Sn2CO6 (C222)

Sn2CO6 was derived from Si2CO6 (C222; itself made from SiO2 by substitution) by replacing Si by Sn.

We optimised the atoms and lattice with plane-wave PBE in our DFT code, keeping the symmetry. We then ran the hybrid HSE06 (VASP) on the result. For comparison we relaxed it with the machine-learned potential MACE-MPA-0.

Computing times, on virtual CPUs of a shared Intel Xeon (Granite Rapids) server
Method | k-points | One run
PBE (our DFT code) | 6×6×5 | 80 s on 1 CPU
r2SCAN+D3(BJ)-ATM (our DFT code) | 6×6×5 | 38 s on 1 CPU
HSE06 (VASP) | 3×3×3 | not given
MACE-MPA-0 | n/a | under 1 s on 1 CPU
One run is the wall time to compute the 9-atom cell from scratch, at fixed geometry with those k-points, plus any analysis of its bands, orbitals and charges, which differs between methods.

A machine-learned potential finds that this structure, once disturbed, distorts and gains at least 145 meV per atom. The formation energy's elemental references include diamond-cubic C.

The crystal is orthorhombic (C222). Its primitive cell in extended XYZ format, in Å:
9
Lattice="2.7326 -4.5712 0 2.7326 4.5712 0 0 0 6.0593" pbc="T T T"
C 2.733 0 3.03
O 3.609 -0.74 3.821
O 2.733 3.062 0
O 3.609 0.74 2.238
O 1.856 0.74 3.821
O 2.733 -3.062 0
O 1.856 -0.74 2.238
Sn 1.366 2.286 4.904
Sn 1.366 -2.286 1.155

Sn has 4 O at 1.95 Å; C has 4 O at 1.39 Å.

At 0 K, PBE finds it unstable, with imaginary vibration at the zone centre (down to 169i cm⁻¹).

Property | Method and value
Band gap (eV) | PBE gives 1.59, HSE06 gives 3.28
Formation energy (eV/atom) | PBE gives −1.044, MACE-MPA-0 gives −1.233
Volume per atom (Å³) | PBE gives 16.82, MACE-MPA-0 gives 16.76
Harmonic-mean electron mass (m_e) | PBE gives 0.404
Highest TO phonon at Γ (cm⁻¹) | PBE gives 1059, MACE-MPA-0 gives 943

In PBE the gap is nearly direct; the valence edge is mainly O p; the conduction edge is mainly Sn s and O p.